Relaxed structures: RuAg2Cu3

Biaxial strain was applied to RuAg2Cu3 in the (0001) plane. Positive strain is tensile. The atoms and the rest of the lattice relaxed, so that the only stress is the imposed one.

RuAg2Cu3 (P3m1), -1.2% biaxial strain in the (0001) plane, spin-polarized, relaxed in PBEsol (VASP):
{"group": "P3m1", "cell": {"a": 2.646, "c": 13.271}, "sites": [["Ag", "1a", 0, 0, 0.5863], ["Ag", "1c", "2/3", "1/3", 0.0759], ["Cu", "1a", 0, 0, 0.9066], ["Cu", "1c", "2/3", "1/3", 0.4162], ["Cu", "1c", "2/3", "1/3", 0.7567], ["Ru", "1a", 0, 0, 0.2583]]}

RuAg2Cu3 (P3m1), +1.2% biaxial strain in the (0001) plane, spin-polarized, relaxed in PBEsol (VASP):
{"group": "P3m1", "cell": {"a": 2.711, "c": 13.036}, "sites": [["Ag", "1a", 0, 0, 0.5863], ["Ag", "1c", "2/3", "1/3", 0.076], ["Cu", "1a", 0, 0, 0.9066], ["Cu", "1c", "2/3", "1/3", 0.416], ["Cu", "1c", "2/3", "1/3", 0.7569], ["Ru", "1a", 0, 0, 0.2583]]}

RuAg2Cu3 (P3m1), +2.4% biaxial strain in the (0001) plane, spin-polarized, relaxed in PBEsol (VASP):
{"group": "P3m1", "cell": {"a": 2.743, "c": 12.909}, "sites": [["Ag", "1a", 0, 0, 0.5865], ["Ag", "1c", "2/3", "1/3", 0.0758], ["Cu", "1a", 0, 0, 0.9064], ["Cu", "1c", "2/3", "1/3", 0.416], ["Cu", "1c", "2/3", "1/3", 0.757], ["Ru", "1a", 0, 0, 0.2583]]}

RuAg2Cu3 (P3m1), +2.4% biaxial strain in the (0001) plane, other dimensions held, spin-polarized, relaxed in PBEsol (VASP):
{"group": "P3m1", "cell": {"a": 2.743, "c": 13.154}, "sites": [["Ag", "1a", 0, 0, 0.586], ["Ag", "1c", "2/3", "1/3", 0.0765], ["Cu", "1a", 0, 0, 0.9068], ["Cu", "1c", "2/3", "1/3", 0.4151], ["Cu", "1c", "2/3", "1/3", 0.7571], ["Ru", "1a", 0, 0, 0.2584]]}
